Crystal record: SrGeO2 (Pmmn)

SrGeO2 was derived from SrSnO2 (Pmmn) by replacing Sn by Ge.

How was it computed?
Structure relaxed by r2SCAN in our DFT code. Also run on that structure: the hybrid HSE06 (our DFT code). Relaxed separately: PBEsol (our DFT code) and the machine-learned potential MACE-MPA-0.

Computing times, on virtual CPUs of a shared Intel Xeon server
Method | k-points | One run
r2SCAN (our DFT code) | 7×4×4 | 3 min on 1 CPU
PBEsol (our DFT code) | 7×4×4 | 2.1 min on 1 CPU
r2SCAN+rVV10 (our DFT code) | 7×4×4 | 1.7 min on 1 CPU
HLE17 (VASP) | 7×4×4 | not given
HSE06 (our DFT code) | 4×3×2 | 2.8 min on 1 CPU
DD-r2SCANH (VASP) | 4×3×2 | not given
MACE-MPA-0 | n/a | 1.9 s on 1 CPU
One run is the wall time to compute the 8-atom cell from scratch, at fixed geometry with those k-points, plus any analysis of its bands, orbitals and charges, which differs between methods. One run of DD-r2SCANH (VASP) leaves out the run for its permittivity.

Where are the atoms?
{"space_group": "Pmmn (No. 59, origin choice 1)", "abc_angstrom": [3.78, 5.972, 6.894], "angles": [90, 90, 90], "sites": [["O", "4e", 0, 0.2267, 0.8137], ["Sr", "2a", 0, 0, 0.1348], ["Ge", "2a", 0, 0, 0.6488]]}

Sr has 6 O at 2.52 to 2.60 Å.

What does the calculation predict?
Property | Method and value
Band gap (eV) | r2SCAN gives 2.21, HSE06 gives 2.90, PBEsol gives 1.89
Formation energy (eV/atom) | r2SCAN gives −2.246, PBEsol gives −2.122, MACE-MPA-0 gives −2.221
Volume per atom (Å³) | r2SCAN gives 19.45, PBEsol gives 18.94, MACE-MPA-0 gives 21.42
Mean static permittivity | r2SCAN gives 7.0, PBEsol gives 7.7
Bulk modulus (GPa) | PBEsol gives 40
Harmonic-mean hole mass (m_e) | r2SCAN gives 3.17, PBEsol gives 3.30
Long-wavelength refractive index | r2SCAN gives 1.90, PBEsol gives 2.01
Shear modulus (GPa) | PBEsol gives 14
Debye temperature from elasticity (K) | PBEsol gives 229

In r2SCAN the conduction edge is mainly Ge p and O p. The hybrid DD-r2SCANH in the program VASP disagrees on the band gap, giving 3.97 eV.

What is known of its stability?
At 0 K, r2SCAN finds no imaginary vibration at the zone centre, though MACE-MPA-0 finds almost no stiffness against one strain.